Sr8MgIn2 (Immm)

The starting structure is a calculated one from the Alexandria database (agm005909135).

How was it computed?
We optimised the atoms and lattice with plane-wave r2SCAN in our DFT code, keeping the symmetry. We then ran the hybrid HSE06 (our DFT code) on the result. For comparison we relaxed it with PBEsol (our DFT code) and the machine-learned potential PET-OMat-S.

Computing times, on virtual CPUs of a shared AMD EPYC server
Method | k-points | One run
r2SCAN (our DFT code) | 6×6×6 | 85 s on 2 CPUs
r2SCAN (VASP) | 6×6×6 | not given
PBEsol (our DFT code) | 6×6×6 | 77 s on 1 CPU
TM (VASP) | 6×6×6 | not given
r2SCAN+D3(BJ) (our DFT code) | 6×6×6 | 54 s on 2 CPUs
HSE06 (our DFT code) | 6×6×6 | 44 s on 16 CPUs
PET-OMat-S | n/a | under 1 s on 1 CPU
One run is the wall time to compute the 11-atom cell from scratch, at fixed geometry with those k-points, plus any analysis of its bands, orbitals and charges, which differs between methods.

HSE06 tends to make a metal's bands too wide and its moments too large, so a GGA is often nearer to measurement. The density of states is a broadened average over interpolated bands, and can be 20% or more from the value at the Fermi level itself.

Where are the atoms?
The crystal is orthorhombic (Immm). Its primitive cell in extended XYZ format, in Å:
11
Lattice="-5.7362 0 0 0 9.7547 0 2.8681 -4.8773 -8.2453" pbc="T T T"
Mg -2.868 0 0
Sr 0 3.146 0
Sr 0 6.609 0
Sr -2.868 4.877 -5.935
Sr 0 0 -2.311
Sr -2.868 6.922 -2.649
Sr 0 -2.045 -5.596
Sr -2.868 2.833 -2.649
Sr 0 2.045 -5.596
In 0 4.877 -3.243
In -2.868 0 -5.002

What does the calculation predict?
Formation energy (eV/atom): r2SCAN gives −0.192, PBEsol gives −0.156, PET-OMat-S gives −0.136
Volume per atom (Å³): r2SCAN gives 41.94, PBEsol gives 39.92, PET-OMat-S gives 42.29
Bulk modulus (GPa): PBEsol gives 18, PET-OMat-S gives 16
Density of states within 0.4 eV of E_F (states/eV per atom): r2SCAN gives 0.80, HSE06 gives 0.66, PBEsol gives 0.90
Shear modulus (GPa): PBEsol gives 12, PET-OMat-S gives 9
Debye temperature from elasticity (K): PBEsol gives 175, PET-OMat-S gives 150

It has no band gap in r2SCAN. It has none in HSE06 either.

What is known of its stability?
At 0 K, PBEsol finds no imaginary vibration at the zone centre, though PET-OMat-S finds a vibration that is very soft or unstable.